Relaxed structures from a DFT study of Na on Te's site in TeO2 (P41212)

They can include metastable forms and reference structures, such as a clean host or a free molecule. Learned potentials proposed many of the starting structures, and made any amorphous part.

A periodic cell (32 O and 16 Te atoms), relaxed in DD-RSH-CAM:
48
Lattice="-9.6885 0 0 0 -9.6885 0 -4.8443 -4.8443 7.7035" pbc="T T T"
Te -9.485 -9.491 0.011
Te -4.643 -9.498 0.005
Te -4.652 -4.657 0.015
O -7.946 -5.944 0.547
O -7.949 -1.1 0.55
O -3.121 -5.956 0.562
O -3.12 -1.117 0.554
O -8.959 -8.356 1.374
O -4.132 -8.37 1.382
O -8.973 -3.523 1.374
O -4.129 -3.529 1.389
Te -7.426 -7.069 1.916
Te -2.588 -7.089 1.923
Te -7.43 -2.229 1.92
Te -2.595 -2.239 1.926
O -10.954 -10.377 2.467
O -6.111 -10.381 2.468
O -10.949 -5.542 2.464
O -6.094 -5.529 2.454
O -8.532 -11.409 3.311
O -3.688 -11.409 3.319
O -3.682 -6.574 3.322
O -8.509 -6.545 3.314
Te -9.855 -9.872 3.862
Te -5.011 -9.868 3.86
Te -9.846 -5.028 3.853
Te -4.999 -5.028 3.855
O -11.41 -8.586 4.409
O -6.573 -8.597 4.406
O -11.412 -3.744 4.403
O -6.553 -3.733 4.401
O -10.364 -11.013 5.221
O -5.511 -11.002 5.23
O -10.343 -6.164 5.22
O -5.53 -6.17 5.209
Te -11.916 -12.296 5.769
Te -7.067 -12.296 5.776
Te -7.076 -7.453 5.766
Te -11.913 -7.447 5.777
O -13.24 -8.958 6.314
O -8.386 -8.985 6.336
O -13.231 -4.132 6.322
O -8.375 -4.138 6.33
O -10.809 -12.809 7.161
O -5.962 -12.808 7.165
O -10.815 -7.968 7.168
O -5.974 -7.967 7.163
Te -14.342 -9.484 7.702

A periodic cell (1 Na, 32 O and 15 Te atoms, charge +1), relaxed in r2SCAN:
48
Lattice="-9.6885 0 0 0 -9.6885 0 -4.8443 -4.8443 7.7035" pbc="T T T"
Te -4.729 -4.729 0
Na -0.121 -0.12 0.006
Te -9.482 -4.788 0.053
O -7.89 -1.248 0.356
O -3.038 -5.831 0.532
O -3.29 -1.186 0.476
O -8.156 -6.259 0.842
O -4.281 -8.196 1.265
O -8.971 -3.621 1.451
O -4.261 -3.618 1.467
Te -2.676 -2.337 1.834
Te -7.454 -2.206 1.85
Te -2.581 -7.046 1.879
O -1.434 -10.3 2.236
Te -7.419 -7.225 2.256
O -6.123 -10.314 2.429
O -10.744 -5.674 2.391
O -9.013 -8.678 2.486
O -5.981 -5.625 2.563
O -3.695 -11.445 3.326
O -8.653 -11.281 3.274
O -3.562 -6.288 3.402
Te -9.963 -9.857 3.601
O -8.287 -6.432 3.722
Te -5.004 -9.848 3.853
Te -9.787 -4.942 3.852
O -11.277 -3.442 3.983
Te -5.012 -5.119 4.106
O -11.133 -8.406 4.303
O -6.599 -8.537 4.379
O -6.436 -3.808 4.432
O -10.47 -10.826 5.144
O -3.834 -4.168 5.221
O -5.47 -10.967 5.276
O -10.518 -5.9 5.312
Te -12.07 -12.264 5.45
O -5.456 -6.278 5.472
Te -11.89 -7.424 5.826
Te -7.05 -12.299 5.856
Te -7.182 -7.519 5.87
O -8.463 -9.106 6.235
O -8.466 -4.125 6.253
O -13.042 -9.124 6.439
O -11.104 -13.001 6.864
O -6.033 -8.134 7.229
O -10.675 -7.882 7.172
O -6.093 -12.735 7.351
Te -9.634 -14.326 7.651
